Relaxed structures: Cu4Ga3AlO8

One point defect at a time was put into Cu4Ga3AlO8: Ga vacancy (site 1 of 3); Al-on-Ga antisite (site 2 of 3). The perfect cell has 32 atoms. Its lattice was held, and the atoms relaxed.

Cu4Ga3AlO8 (P2/m), relaxed in r2SCAN:
{"group": "P2/m", "cell": {"a": 5.09, "b": 2.935, "c": 11.4, "beta": 90.01}, "sites": [["Al", "1h", 0.5, 0.5, 0.5], ["Cu", "2m", 0.3373, 0, 0.748], ["Cu", "2n", 0.1708, 0.5, 0.2515], ["Ga", "1a", 0, 0, 0], ["Ga", "1c", 0, 0, 0.5], ["Ga", "1e", 0.5, 0.5, 0], ["O", "2m", 0.3333, 0, 0.9105], ["O", "2m", 0.3428, 0, 0.5854], ["O", "2n", 0.1667, 0.5, 0.0892], ["O", "2n", 0.1766, 0.5, 0.4141]]}

Cu4Ga3AlO8 (P2/m), relaxed in PBEsol:
{"group": "P2/m", "cell": {"a": 5.098, "b": 2.939, "c": 11.374, "beta": 90.0}, "sites": [["Al", "1h", 0.5, 0.5, 0.5], ["Cu", "2m", 0.3378, 0, 0.7479], ["Cu", "2n", 0.1712, 0.5, 0.2515], ["Ga", "1a", 0, 0, 0], ["Ga", "1c", 0, 0, 0.5], ["Ga", "1e", 0.5, 0.5, 0], ["O", "2m", 0.3333, 0, 0.91], ["O", "2m", 0.3431, 0, 0.5857], ["O", "2n", 0.1667, 0.5, 0.0897], ["O", "2n", 0.1768, 0.5, 0.4136]]}

Cu4Ga3AlO8 (P2/m), relaxed in r2SCAN+D3(BJ):
{"group": "P2/m", "cell": {"a": 5.067, "b": 2.921, "c": 11.38, "beta": 90.0}, "sites": [["Al", "1h", 0.5, 0.5, 0.5], ["Cu", "2m", 0.337, 0, 0.748], ["Cu", "2n", 0.1705, 0.5, 0.2515], ["Ga", "1a", 0, 0, 0], ["Ga", "1c", 0, 0, 0.5], ["Ga", "1e", 0.5, 0.5, 0], ["O", "2m", 0.3333, 0, 0.9103], ["O", "2m", 0.3428, 0, 0.5855], ["O", "2n", 0.1667, 0.5, 0.0894], ["O", "2n", 0.1767, 0.5, 0.4139]]}

A neutral Ga vacancy (site 1 of 3) in Cu4Ga3AlO8 (P2/m), 32-atom cell, spin-polarized, relaxed in r2SCAN:
{"group": "C2/m", "cell": {"a": 10.181, "b": 5.869, "c": 12.484, "beta": 114.06}, "sites": [["Al", "4h", 0, 0.2499, 0.5], ["Cu", "4i", 0.1928, 0.5, 0.751], ["Cu", "4i", 0.2058, 0, 0.7479], ["Cu", "8j", 0.0322, 0.272, 0.2487], ["Ga", "2b", 0, 0.5, 0], ["Ga", "4e", 0.25, 0.25, 0], ["Ga", "4i", 0.2489, 0, 0.4977], ["O", "4i", 0.1215, 0.5, 0.5866], ["O", "4i", 0.1215, 0, 0.5849], ["O", "4i", 0.2134, 0.5, 0.0935], ["O", "4i", 0.2249, 0, 0.094], ["O", "8j", 0.042, 0.2665, 0.9063], ["O", "8j", 0.1183, 0.2513, 0.4132]]}

A neutral Ga vacancy (site 1 of 3) in Cu4Ga3AlO8 (P2/m), 32-atom cell, spin-polarized, relaxed in PBEsol:
{"group": "C2/m", "cell": {"a": 10.196, "b": 5.878, "c": 12.464, "beta": 114.14}, "sites": [["Al", "4h", 0, 0.25, 0.5], ["Cu", "4i", 0.1932, 0.5, 0.7506], ["Cu", "4i", 0.2054, 0, 0.7476], ["Cu", "8j", 0.0325, 0.2708, 0.249], ["Ga", "2b", 0, 0.5, 0], ["Ga", "4e", 0.25, 0.25, 0], ["Ga", "4i", 0.249, 0, 0.4978], ["O", "4i", 0.1215, 0.5, 0.5869], ["O", "4i", 0.1215, 0, 0.5852], ["O", "4i", 0.2135, 0.5, 0.0938], ["O", "4i", 0.2247, 0, 0.0943], ["O", "8j", 0.0418, 0.266, 0.9061], ["O", "8j", 0.118, 0.2514, 0.4128]]}

A neutral Ga vacancy (site 1 of 3) in Cu4Ga3AlO8 (P2/m), 32-atom cell, spin-polarized, relaxed in r2SCAN+D3(BJ):
{"group": "C2/m", "cell": {"a": 10.134, "b": 5.843, "c": 12.457, "beta": 114.0}, "sites": [["Al", "4h", 0, 0.25, 0.5], ["Cu", "4i", 0.1934, 0.5, 0.751], ["Cu", "4i", 0.2059, 0, 0.7479], ["Cu", "8j", 0.0325, 0.271, 0.2486], ["Ga", "2b", 0, 0.5, 0], ["Ga", "4e", 0.25, 0.25, 0], ["Ga", "4i", 0.249, 0, 0.4978], ["O", "4i", 0.1216, 0.5, 0.5867], ["O", "4i", 0.1216, 0, 0.5851], ["O", "4i", 0.2134, 0.5, 0.0936], ["O", "4i", 0.2242, 0, 0.094], ["O", "8j", 0.0417, 0.2655, 0.9063], ["O", "8j", 0.1182, 0.2512, 0.4129]]}

A neutral Al-on-Ga antisite (site 2 of 3) in Cu4Ga3AlO8 (P2/m), 32-atom cell, relaxed in r2SCAN:
{"group": "C2/m", "cell": {"a": 10.181, "b": 5.869, "c": 12.484, "beta": 114.06}, "sites": [["Al", "2d", 0, 0.5, 0.5], ["Al", "4f", 0.25, 0.25, 0.5], ["Cu", "4i", 0.0431, 0.5, 0.2528], ["Cu", "4i", 0.0449, 0, 0.2525], ["Cu", "8j", 0.2081, 0.2529, 0.7476], ["Ga", "2c", 0, 0, 0.5], ["Ga", "4g", 0, 0.2501, 0], ["Ga", "4i", 0.25, 0, 0.9999], ["O", "4i", 0.0385, 0.5, 0.9103], ["O", "4i", 0.0385, 0, 0.9104], ["O", "4i", 0.1246, 0.5, 0.4159], ["O", "4i", 0.1293, 0, 0.4157], ["O", "8j", 0.1279, 0.2571, 0.5844], ["O", "8j", 0.2115, 0.25, 0.0896]]}

A neutral Al-on-Ga antisite (site 2 of 3) in Cu4Ga3AlO8 (P2/m), 32-atom cell, relaxed in PBEsol:
{"group": "C2/m", "cell": {"a": 10.196, "b": 5.878, "c": 12.464, "beta": 114.14}, "sites": [["Al", "2d", 0, 0.5, 0.5], ["Al", "4f", 0.25, 0.25, 0.5], ["Cu", "4i", 0.0432, 0.5, 0.2529], ["Cu", "4i", 0.0452, 0, 0.2526], ["Cu", "8j", 0.2082, 0.2533, 0.7475], ["Ga", "2c", 0, 0, 0.5], ["Ga", "4g", 0, 0.2501, 0], ["Ga", "4i", 0.2499, 0, 0.9998], ["O", "4i", 0.0382, 0.5, 0.9096], ["O", "4i", 0.0382, 0, 0.9098], ["O", "4i", 0.1245, 0.5, 0.4156], ["O", "4i", 0.1292, 0, 0.4153], ["O", "8j", 0.1281, 0.2573, 0.5848], ["O", "8j", 0.2117, 0.2499, 0.0902]]}

A neutral Al-on-Ga antisite (site 2 of 3) in Cu4Ga3AlO8 (P2/m), 32-atom cell, relaxed in r2SCAN+D3(BJ):
{"group": "C2/m", "cell": {"a": 10.134, "b": 5.843, "c": 12.457, "beta": 114.0}, "sites": [["Al", "2d", 0, 0.5, 0.5], ["Al", "4f", 0.25, 0.25, 0.5], ["Cu", "4i", 0.0431, 0.5, 0.2528], ["Cu", "4i", 0.0448, 0, 0.2525], ["Cu", "8j", 0.208, 0.2528, 0.7475], ["Ga", "2c", 0, 0, 0.5], ["Ga", "4g", 0, 0.2501, 0], ["Ga", "4i", 0.25, 0, 0.9999], ["O", "4i", 0.0384, 0.5, 0.91], ["O", "4i", 0.0384, 0, 0.9102], ["O", "4i", 0.1246, 0.5, 0.4158], ["O", "4i", 0.1292, 0, 0.4155], ["O", "8j", 0.128, 0.2572, 0.5845], ["O", "8j", 0.2116, 0.25, 0.0898]]}
